Crystal record: MgTaGe (P4/nmm)

The starting structure is a calculated one from the Alexandria database (agm001003937).

We optimised the atoms and lattice with plane-wave r2SCAN in our DFT code, keeping the symmetry. For comparison we relaxed it with PBEsol (our DFT code) and the machine-learned potential PET-OMat-S.

Computing times, on virtual CPUs of a shared AMD EPYC server
Method | k-points | One run
r2SCAN (our DFT code) | 10×10×6 | 46 s on 1 CPU
r2SCAN (VASP) | 10×10×6 | not given
PBEsol (our DFT code) | 10×10×6 | 32 s on 1 CPU
r2SCAN+SOC (our DFT code) | 10×10×6 | 67 s on 1 CPU
HSE06 (our DFT code) | 10×10×6 | 48 s on 8 CPUs
HSE12s (our DFT code) | 10×10×6 | 52 s on 8 CPUs
PET-OMat-S | n/a | under 1 s on 1 CPU
One run is the wall time to compute the 6-atom cell from scratch, at fixed geometry with those k-points, plus any analysis of its bands, orbitals and charges, which differs between methods.

The density of states is a broadened average over interpolated bands, and can be 20% or more from the value at the Fermi level itself.

Property | Method and value
Formation energy (eV/atom) | r2SCAN gives −0.287, PBEsol gives −0.270, PET-OMat-S gives −0.233
Volume per atom (Å³) | r2SCAN gives 18.56, PBEsol gives 18.32, PET-OMat-S gives 18.85
Bulk modulus (GPa) | PBEsol gives 105, PET-OMat-S gives 95
Density of states at E_F (states/eV per atom) | r2SCAN gives 0.36, PBEsol gives 0.38
Highest phonon at Γ (cm⁻¹) | PBEsol gives 283, PET-OMat-S gives 265

It has no band gap in r2SCAN, and the states at the Fermi level are mainly Ta d and Ge p. It has none in HSE06 or HSE12s either.

At 0 K, PBEsol finds no imaginary vibration at the zone centre.

The crystal is tetragonal (P4/nmm). Its primitive cell in fractional coordinates:
a, b, c = 3.986, 3.986, 7.008 Å; α, β, γ = 90°, 90°, 90°
Mg 0.5 0 0.3418
Mg 0 0.5 0.6582
Ge 0.5 0 0.7314
Ge 0 0.5 0.2686
Ta 0 0 0
Ta 0.5 0.5 0